Relaxed structures: Ge4SeS3

The Se and S atoms of Ge4SeS3 were arranged in different patterns on the sites that they share. All patterns used one cell of 16 atoms with 8 of these sites, and the atoms and the lattice relaxed.

Ge4SeS3 (Pm), Pm order with 50% unlike pairs, relaxed in r2SCAN+rVV10 (VASP):
{"group": "Pm", "cell": {"a": 4.538, "b": 7.03, "c": 6.08, "beta": 90.04}, "sites": [["Ge", "1a", 0.0028, 0, 0.513], ["Ge", "1b", 0.0044, 0.5, 0.4989], ["Ge", "2c", 0.0028, 0.2582, 0.9975], ["S", "1b", 0.3014, 0.5, 0.1684], ["S", "2c", 0.2996, 0.2533, 0.6684], ["Se", "1a", 0.3182, 0, 0.169]]}

Ge4SeS3 (Pm), Pm order with 50% unlike pairs, relaxed in rev-vdW-DF2 (VASP):
{"group": "Pm", "cell": {"a": 4.371, "b": 7.136, "c": 6.174, "beta": 90.04}, "sites": [["Ge", "1a", 0.9951, 0, 0.5136], ["Ge", "1b", 0.9965, 0.5, 0.4994], ["Ge", "2c", 0.995, 0.2583, 0.997], ["S", "1b", 0.3083, 0.5, 0.1686], ["S", "2c", 0.3077, 0.2533, 0.6682], ["Se", "1a", 0.3264, 0, 0.1691]]}

Ge4SeS3 (P1), relaxed in rev-vdW-DF2 (VASP):
16
Lattice="-3.5698 6.1793 -0.0042 5.3529 3.0853 4.371 5.3458 3.087 -4.3809" pbc="T T T"
Ge 5.365 3.111 -4.357
Ge 3.572 6.169 -4.369
S 5.337 5.162 -3.002
S 3.566 8.22 -3.021
Ge 5.357 3.145 -0.077
Ge 3.564 6.121 -0.055
Ge 1.713 3.104 -0.027
Ge 0 6.12 -0.019
Ge 7.153 6.199 -0.019
Ge 5.434 9.299 -0.036
S 1.78 5.127 1.333
S 5.364 5.16 1.303
S 8.939 5.163 1.336
Se 3.556 2.071 1.423
Se 3.589 8.245 1.399
S 7.163 8.244 1.35

Ge4SeS3 (Pm), Pm order with 33% unlike pairs, relaxed in r2SCAN+rVV10 (VASP):
{"group": "Pm", "cell": {"a": 7.584, "b": 3.518, "c": 7.592, "beta": 106.5}, "sites": [["Ge", "1a", 0.497, 0, 0.5082], ["Ge", "1a", 0.9973, 0, 0.9907], ["Ge", "1b", 0.244, 0.5, 0.7455], ["Ge", "1b", 0.7589, 0.5, 0.2453], ["S", "1a", 0.1802, 0, 0.5173], ["S", "1a", 0.6887, 0, 0.0154], ["S", "1b", 0.9305, 0.5, 0.7613], ["Se", "1b", 0.4281, 0.5, 0.26]]}

Ge4SeS3 (Pm), Pm order with 33% unlike pairs, relaxed in rev-vdW-DF2 (VASP):
{"group": "Pm", "cell": {"a": 7.561, "b": 3.571, "c": 7.569, "beta": 109.36}, "sites": [["Ge", "1a", 0.0015, 0, 0.9948], ["Ge", "1a", 0.5005, 0, 0.5124], ["Ge", "1b", 0.2473, 0.5, 0.7478], ["Ge", "1b", 0.7635, 0.5, 0.2501], ["S", "1a", 0.1751, 0, 0.5123], ["S", "1a", 0.6859, 0, 0.0126], ["S", "1b", 0.9271, 0.5, 0.7576], ["Se", "1b", 0.4239, 0.5, 0.256]]}
